Relaxed structures: NaBiSn2O6

One point defect at a time was put into NaBiSn2O6: Sn vacancy (site 1 of 2); Li interstitial; H interstitial. The perfect cell has 30 atoms. Its lattice was held, and the atoms relaxed.

A neutral Sn vacancy (site 1 of 2) in NaBiSn2O6 (R3), 30-atom cell, relaxed in PBEsol (VASP):
29
Lattice="-5.6678 0 0 2.8339 -4.9084 0 0 0 14.0352" pbc="T T T"
Na 0 -3.272 0.575
O -3.529 -3.255 1.47
O -1.085 -1.429 1.47
O -3.888 -0.225 1.47
Sn -2.834 -1.636 2.469
Bi 0 0 2.464
O -1.906 -3.193 3.662
O -4.646 -1.661 3.662
O -1.949 -0.054 3.662
Sn 0 -3.272 4.555
Na -2.834 -1.636 5.77
O -0.994 -4.477 5.972
O 1.54 -3.531 5.972
O -0.546 -1.809 5.972
Sn 0 0 6.806
Bi 0 -3.272 7.714
O -2.333 -3.319 8.086
O -4.541 -1.228 8.086
O -1.627 -0.361 8.086
Sn -2.834 -1.636 9.109
Na 0 0 10.07
O -3.872 -2.858 10.503
O -1.257 -1.924 10.503
O -3.373 -0.126 10.503
Sn 0 -3.272 11.559
Bi -2.834 -1.636 12.196
O 0.735 -4.742 12.843
O -1.64 -3.174 12.843
O 0.905 -1.901 12.843

A neutral Li interstitial in NaBiSn2O6 (R3), 30-atom cell, relaxed in PBEsol (VASP):
31
Lattice="-5.6678 0 0 2.8339 -4.9084 0 0 0 14.0352" pbc="T T T"
Na 0.01 -3.321 0.728
O -3.36 -3.454 1.247
O -1.032 -1.267 1.221
O -4.078 -0.362 1.235
Sn -2.815 -1.703 2.164
Bi 0.021 -0.078 2.995
O -1.704 -2.96 3.403
O -4.435 -2.05 3.437
O -2.293 -0.148 3.433
Sn 0.015 -3.36 4.395
Na -2.833 -1.75 5.374
O -1.059 -4.589 5.787
O 1.544 -3.703 5.817
O -0.525 -1.926 5.812
Sn -0.011 -0.14 6.678
Bi -0.038 -3.493 7.539
O -4.584 -1.416 8.023
O -1.666 -0.598 7.965
O -2.389 -3.606 8.157
Sn -2.881 -1.827 9.094
Li -0.248 -0.826 9.159
O -1.161 -1.923 10.453
O -3.335 -0.185 10.534
O -3.85 -2.892 10.594
Na -2.747 -4.777 11.123
Sn 0.007 -3.292 11.52
Bi -2.839 -1.598 12.294
O 0.534 -1.63 12.746
O 1.184 -4.519 12.789
O -1.623 -3.664 12.8
Sn -5.652 -0.026 13.935

A neutral H interstitial in NaBiSn2O6 (R3), 30-atom cell, relaxed in PBEsol (VASP):
31
Lattice="-5.6678 0 0 2.8339 -4.9084 0 0 0 14.0352" pbc="T T T"
Na 0.005 -3.291 0.98
O -3.331 -3.425 1.316
O -1.077 -1.21 1.277
O -4.08 -0.369 1.311
Sn -2.836 -1.663 2.29
Bi -0.028 -0.011 3.076
O -1.732 -2.882 3.546
O -4.494 -2.001 3.513
O -2.335 -0.054 3.536
Sn -0.017 -3.265 4.558
Na -2.865 -1.595 5.537
O -1.073 -4.381 5.986
O 1.509 -3.537 5.96
O -0.499 -1.628 5.966
Sn -2.862 -4.763 6.978
Bi -0.075 -3.062 7.65
O -2.347 -3.004 7.993
O -4.587 -1.024 8.28
O -1.537 -0.108 8.49
Sn -2.86 -1.51 9.254
H 1.438 -3.85 9.559
O 1.516 -3.07 10.242
Na 0.035 -0.247 10.539
O -1.461 -2.096 10.755
O -3.397 -0.255 10.835
Sn -0.042 -3.318 11.665
Bi -2.707 -1.567 12.601
O 1.273 -4.541 12.783
O 0.568 -1.654 12.762
O -1.532 -3.62 13.053
Sn -5.602 -0.031 13.973
